Relaxed structures: TaOI2

In TaOI2, a fraction x of the Ta atoms was replaced by Nb. Every composition used one cell of 8 atoms with 2 of these sites, and the atoms and the lattice relaxed.

TaNbO2I4 (Cm), relaxed in rVV10:
{"group": "Cm", "cell": {"a": 15.376, "b": 3.904, "c": 7.599, "beta": 105.52}, "sites": [["I", "2a", 0.1295, 0, 0.0696], ["I", "2a", 0.1573, 0, 0.586], ["I", "2a", 0.3428, 0.5, 0.4102], ["I", "2a", 0.3703, 0.5, 0.9323], ["Nb", "2a", 0.4993, 0.5, 0.7078], ["O", "2a", 0.001, 0.5, 0.2865], ["O", "2a", 0.4991, 0, 0.7139], ["Ta", "2a", 0.0006, 0, 0.2936]]}

TaNbO2I4 (Cm), relaxed in r2SCAN+D3(BJ):
{"group": "Cm", "cell": {"a": 15.469, "b": 3.866, "c": 7.505, "beta": 105.34}, "sites": [["I", "2a", 0.1264, 0, 0.0666], ["I", "2a", 0.1538, 0, 0.5878], ["I", "2a", 0.3461, 0.5, 0.4163], ["I", "2a", 0.3738, 0.5, 0.9309], ["Nb", "2a", 0.0004, 0, 0.2928], ["O", "2a", 0.0006, 0.5, 0.287], ["O", "2a", 0.4993, 0, 0.7125], ["Ta", "2a", 0.4996, 0.5, 0.7061]]}

NbOI2 (C2/m), relaxed in rVV10:
{"group": "C2/m", "cell": {"a": 15.339, "b": 3.902, "c": 7.633, "beta": 105.54}, "sites": [["I", "4i", 0.1302, 0, 0.0685], ["I", "4i", 0.1571, 0, 0.5875], ["Nb", "4i", 0.0007, 0, 0.2921], ["O", "4i", 0.001, 0.5, 0.2862]]}
